Crystal record: SrRuSi2 (P21/m)

The starting structure is a calculated one from the Open Quantum Materials Database.

We optimised the atoms and lattice with plane-wave r2SCAN in our DFT code, keeping the symmetry. For comparison we relaxed it with PBEsol (our DFT code) and the machine-learned potential PET-OMAD-S.

Computing times, on virtual CPUs of a shared Intel Xeon server
Method | k-points | One run
r2SCAN (our DFT code) | 9×10×5 | 2.4 min on 2 CPUs
r2SCAN (VASP) | 9×10×5 | not given
PBEsol (our DFT code) | 9×10×5 | 1.9 min on 1 CPU
mBEEF (VASP) | 9×10×5 | not given
r2SCAN+rVV10 (our DFT code) | 9×10×5 | 91 s on 1 CPU
HSE06 (our DFT code) | 9×10×5 | 87 s on 8 CPUs
HSE12s (our DFT code) | 9×10×5 | 1.7 min on 8 CPUs
PET-OMAD-S | n/a | under 1 s on 1 CPU
One run is the wall time to compute the 8-atom cell from scratch, at fixed geometry with those k-points, plus any analysis of its bands, orbitals and charges, which differs between methods.

The density of states is a broadened average over interpolated bands, and can be 20% or more from the value at the Fermi level itself.

Property | Method and value
Formation energy (eV/atom) | r2SCAN gives −0.624, PBEsol gives −0.615, PET-OMAD-S gives −0.615
Volume per atom (Å³) | r2SCAN gives 19.26, PBEsol gives 18.87, PET-OMAD-S gives 18.85
Bulk modulus (GPa) | PBEsol gives 108, PET-OMAD-S gives 102
Density of states at E_F (states/eV per atom) | r2SCAN gives 0.40, PBEsol gives 0.42
Shear modulus (GPa) | PBEsol gives 57, PET-OMAD-S gives 56
Debye temperature from elasticity (K) | PBEsol gives 406, PET-OMAD-S gives 401
Highest phonon at Γ (cm⁻¹) | PBEsol gives 421, PET-OMAD-S gives 419

It has no band gap in r2SCAN. It has none in HSE06 or HSE12s either.

At 0 K, PBEsol finds no imaginary vibration at the zone centre.

The crystal is monoclinic (P21/m). Its primitive cell in JSON:
{"lattice_angstrom": [[4.636, 0.0, -0.0016], [0.0, 4.0399, 0.0], [-1.877, 0.0, 8.2294]], "species": ["Si", "Si", "Si", "Si", "Sr", "Sr", "Ru", "Ru"], "fractional": [[0.4664, 0.75, 0.9084], [0.5336, 0.25, 0.0916], [0.8279, 0.75, 0.5072], [0.1721, 0.25, 0.4928], [0.0815, 0.75, 0.1968], [0.9185, 0.25, 0.8032], [0.3781, 0.75, 0.6112], [0.6219, 0.25, 0.3888]]}